Relaxed structures: Cd3ZnSe2Te2

Films of Cd3ZnSe2Te2 with (010) faces were cut to different thicknesses. Each has the bulk's composition, and bare surfaces. Indices refer to the conventional cell of the ordered crystal (Cm). The in-plane lattice was held at the bulk's, and all atoms relaxed.

The (010) surface of Cd3ZnSe2Te2 (Cm), 4.4 Å film, relaxed in PBE (VASP):
16
Lattice="7.7299 -0.0002 0 -2.6094 14.5076 0 0 0 15.215" pbc="T T F"
Te 3.996 8.32 5.902
Te 6.767 4.527 6.179
Se 1.482 1.142 6.534
Se 1.342 11.932 6.499
Cd 6.287 7.173 7.036
Cd 3.607 10.774 7.225
Zn 1.174 3.438 7.286
Cd 0.972 14.349 7.502
Cd 2.276 7.095 7.713
Zn -0.131 10.692 7.929
Cd 4.912 3.52 7.99
Cd 4.983 14.427 8.179
Se 2.647 4.678 8.716
Se 0.177 8.396 8.681
Te 5.463 11.781 9.036
Te 5.301 1.067 9.313

The (010) surface of Cd3ZnSe2Te2 (Cm), 6.6 Å film, relaxed in PBE (VASP):
24
Lattice="7.7299 -0.0002 0 -2.6094 14.5076 0 0 0 17.43" pbc="T T F"
Te 3.796 8.072 6.177
Te 6.715 4.515 6.252
Se 1.322 1.129 6.377
Se 1.06 11.699 6.505
Cd 6.35 7.206 6.924
Cd 3.476 10.747 6.911
Cd 0.898 14.287 6.905
Zn 1.24 3.45 7.075
Cd 0.304 0.259 8.715
Te 5.282 0.992 8.715
Cd 5.392 3.85 8.715
Se 2.699 4.552 8.715
Cd 2.683 7.32 8.715
Se 0.164 8.422 8.715
Zn 0.185 10.975 8.715
Te 5.338 11.882 8.715
Zn 1.24 3.45 10.355
Cd 6.35 7.206 10.506
Cd 3.476 10.747 10.519
Cd 0.898 14.287 10.525
Se 1.06 11.699 10.925
Se 1.322 1.129 11.053
Te 6.715 4.515 11.178
Te 3.796 8.072 11.253

The (010) surface of Cd3ZnSe2Te2 (Cm), 8.9 Å film, relaxed in PBE (VASP):
32
Lattice="7.7299 -0.0002 0 -2.6094 14.5076 0 0 0 19.645" pbc="T T F"
Te 3.817 8.095 6.036
Te 6.689 4.521 6.216
Se 1.349 1.141 6.35
Se 1.109 11.693 6.519
Cd 6.269 7.18 7.035
Cd 3.5 10.704 7.004
Cd 0.862 14.253 7.047
Zn 1.143 3.413 7.184
Cd 2.553 7.227 8.418
Cd 5.187 3.777 8.5
Cd 0.224 0.199 8.561
Zn 0.167 10.905 8.643
Se 2.567 4.516 8.828
Se 0.116 8.381 8.781
Te 5.356 11.854 8.765
Te 5.225 0.945 8.856
Te 3.92 8.198 10.789
Se 1.262 11.77 10.817
Se 1.421 1.127 10.864
Te 6.661 4.601 10.88
Zn 1.472 3.651 11.002
Cd -1.08 7.453 11.084
Cd 3.883 11.031 11.145
Cd 1.249 14.481 11.227
Zn -0.161 10.667 12.461
Cd 4.805 3.45 12.641
Cd 2.167 6.999 12.598
Cd 4.964 14.434 12.611
Se 2.414 4.44 13.126
Se 0.044 8.394 13.295
Te 5.384 11.775 13.429
Te 5.122 0.841 13.609

The (010) surface of Cd3ZnSe2Te2 (Cm), 11.1 Å film, relaxed in PBE (VASP):
40
Lattice="7.7299 -0.0002 0 -2.6094 14.5076 0 0 0 21.86" pbc="T T F"
Te 3.773 8.045 6.088
Te 6.7 4.514 6.227
Se 1.288 1.132 6.369
Se 1.032 11.637 6.567
Cd 0.801 14.214 6.939
Cd 6.267 7.173 6.999
Cd 3.444 10.677 6.962
Zn 1.157 3.413 7.187
Cd 2.571 7.222 8.53
Cd 0.226 0.209 8.637
Cd 5.23 3.781 8.551
Te 5.218 0.938 8.664
Se 0.117 8.381 8.735
Zn 0.121 10.9 8.742
Te 5.314 11.854 8.689
Se 2.601 4.504 8.826
Se 1.385 1.123 10.93
Zn 1.496 3.636 10.93
Te 6.677 4.566 10.93
Cd -1.094 7.413 10.93
Te 3.869 8.143 10.93
Cd 3.754 11.004 10.93
Se 1.139 11.732 10.93
Cd 1.218 14.461 10.93
Se 2.601 4.504 13.034
Se 0.117 8.381 13.125
Zn 0.121 10.9 13.118
Cd 0.226 0.209 13.223
Te 5.218 0.938 13.196
Te 5.314 11.854 13.171
Cd 5.23 3.781 13.309
Cd 2.571 7.222 13.33
Zn 1.157 3.413 14.673
Cd 6.267 7.173 14.861
Cd 3.444 10.677 14.898
Cd 0.801 14.214 14.921
Se 1.032 11.637 15.293
Se 1.288 1.132 15.491
Te 6.7 4.514 15.633
Te 3.773 8.045 15.772
